Relaxed structures: Cd3Ga2SiO8

In Cd3Ga2SiO8, every Ga atom was replaced by Al, Sc or In. Each began in the structure of Cd3Ga2SiO8, and the atoms and the lattice relaxed within its symmetry.

Cd3Ga2SiO8 (Cm), unstable to distortion according to a learned potential, relaxed in PBE (CP2K):
{"group": "Cm", "cell": {"a": 18.216, "b": 3.213, "c": 5.97, "beta": 98.56}, "sites": [["Cd", "2a", 0.0172, 0.5, 0.5], ["Cd", "2a", 0.3354, 0, 0.1331], ["Cd", "2a", 0.3438, 0.5, 0.64], ["Ga", "2a", 0.1724, 0, 0.3819], ["Ga", "2a", 0.1751, 0.5, 0.8973], ["O", "2a", 0.0584, 0, 0.2704], ["O", "2a", 0.0653, 0.5, 0.9067], ["O", "2a", 0.1579, 0.5, 0.5581], ["O", "2a", 0.1817, 0, 0.0683], ["O", "2a", 0.2824, 0.5, 0.9177], ["O", "2a", 0.2826, 0, 0.44], ["O", "2a", 0.4533, 0, 0.0791], ["O", "2a", 0.4639, 0.5, 0.7129], ["Si", "2a", 0.0105, 0, 0.9943]]}

Cd3Al2SiO8 (Cm), unstable to distortion according to a learned potential, relaxed in PBE (CP2K):
{"group": "Cm", "cell": {"a": 18.095, "b": 3.151, "c": 5.804, "beta": 98.66}, "sites": [["Al", "2a", 0.1715, 0, 0.3789], ["Al", "2a", 0.1754, 0.5, 0.8964], ["Cd", "2a", 0.0169, 0.5, 0.4999], ["Cd", "2a", 0.3367, 0, 0.1346], ["Cd", "2a", 0.3409, 0.5, 0.6372], ["O", "2a", 0.0648, 0, 0.275], ["O", "2a", 0.0676, 0.5, 0.9024], ["O", "2a", 0.1618, 0.5, 0.5588], ["O", "2a", 0.1781, 0, 0.0588], ["O", "2a", 0.2765, 0, 0.434], ["O", "2a", 0.2785, 0.5, 0.9205], ["O", "2a", 0.4563, 0, 0.0924], ["O", "2a", 0.4615, 0.5, 0.7148], ["Si", "2a", 0.0134, 0, 0.9962]]}

Cd3Sc2SiO8 (Cm), unstable to distortion according to a learned potential, relaxed in PBE (CP2K):
{"group": "Cm", "cell": {"a": 18.574, "b": 3.292, "c": 6.126, "beta": 99.3}, "sites": [["Cd", "2a", 0.0129, 0.5, 0.4906], ["Cd", "2a", 0.3384, 0, 0.1406], ["Cd", "2a", 0.3457, 0.5, 0.6507], ["O", "2a", 0.0534, 0, 0.264], ["O", "2a", 0.0625, 0.5, 0.914], ["O", "2a", 0.1576, 0.5, 0.5566], ["O", "2a", 0.1811, 0, 0.0689], ["O", "2a", 0.2873, 0.5, 0.9276], ["O", "2a", 0.288, 0, 0.4441], ["O", "2a", 0.4507, 0, 0.0677], ["O", "2a", 0.4657, 0.5, 0.7082], ["Sc", "2a", 0.1728, 0, 0.3837], ["Sc", "2a", 0.1753, 0.5, 0.8931], ["Si", "2a", 0.0087, 0, 0.9902]]}

Cd3In2SiO8 (Cm), unstable to distortion according to a learned potential, relaxed in PBE (CP2K):
{"group": "Cm", "cell": {"a": 18.43, "b": 3.297, "c": 6.424, "beta": 98.71}, "sites": [["Cd", "2a", 0.0126, 0.5, 0.4943], ["Cd", "2a", 0.3332, 0, 0.13], ["Cd", "2a", 0.3508, 0.5, 0.6471], ["In", "2a", 0.1729, 0, 0.3869], ["In", "2a", 0.1748, 0.5, 0.8931], ["O", "2a", 0.0444, 0, 0.2618], ["O", "2a", 0.0627, 0.5, 0.9369], ["O", "2a", 0.1449, 0.5, 0.5607], ["O", "2a", 0.1948, 0, 0.0874], ["O", "2a", 0.2909, 0.5, 0.9078], ["O", "2a", 0.2953, 0, 0.4471], ["O", "2a", 0.4454, 0, 0.0413], ["O", "2a", 0.4718, 0.5, 0.7129], ["Si", "2a", 0.0055, 0, 0.9926]]}

Cd3Sc2SiO8 (Cm), held on the lattice of Cd3Ga2SiO8, relaxed in LDA (VASP):
{"group": "Cm", "cell": {"a": 17.783, "b": 3.106, "c": 5.855, "beta": 98.47}, "sites": [["Cd", "2a", 0.0118, 0.5, 0.4803], ["Cd", "2a", 0.3437, 0, 0.1713], ["Cd", "2a", 0.3481, 0.5, 0.6629], ["O", "2a", 0.0521, 0, 0.2576], ["O", "2a", 0.0629, 0.5, 0.9079], ["O", "2a", 0.1503, 0.5, 0.5575], ["O", "2a", 0.1825, 0, 0.0717], ["O", "2a", 0.2853, 0, 0.4586], ["O", "2a", 0.2917, 0.5, 0.9468], ["O", "2a", 0.4482, 0, 0.0449], ["O", "2a", 0.4659, 0.5, 0.6892], ["Sc", "2a", 0.17, 0, 0.384], ["Sc", "2a", 0.1788, 0.5, 0.8895], ["Si", "2a", 0.0088, 0, 0.9778]]}

Cd3Sc2SiO8 (Cm), held on the lattice of Cd3Ga2SiO8, relaxed in PBE (CP2K):
{"group": "Cm", "cell": {"a": 18.217, "b": 3.214, "c": 5.969, "beta": 98.54}, "sites": [["Cd", "2a", 0.0121, 0.5, 0.4848], ["Cd", "2a", 0.3404, 0, 0.1556], ["Cd", "2a", 0.3474, 0.5, 0.6554], ["O", "2a", 0.0529, 0, 0.2611], ["O", "2a", 0.0628, 0.5, 0.9101], ["O", "2a", 0.1541, 0.5, 0.5565], ["O", "2a", 0.182, 0, 0.0696], ["O", "2a", 0.2861, 0, 0.4536], ["O", "2a", 0.2891, 0.5, 0.9362], ["O", "2a", 0.4497, 0, 0.0581], ["O", "2a", 0.4661, 0.5, 0.6991], ["Sc", "2a", 0.1714, 0, 0.3841], ["Sc", "2a", 0.1769, 0.5, 0.8914], ["Si", "2a", 0.009, 0, 0.9844]]}
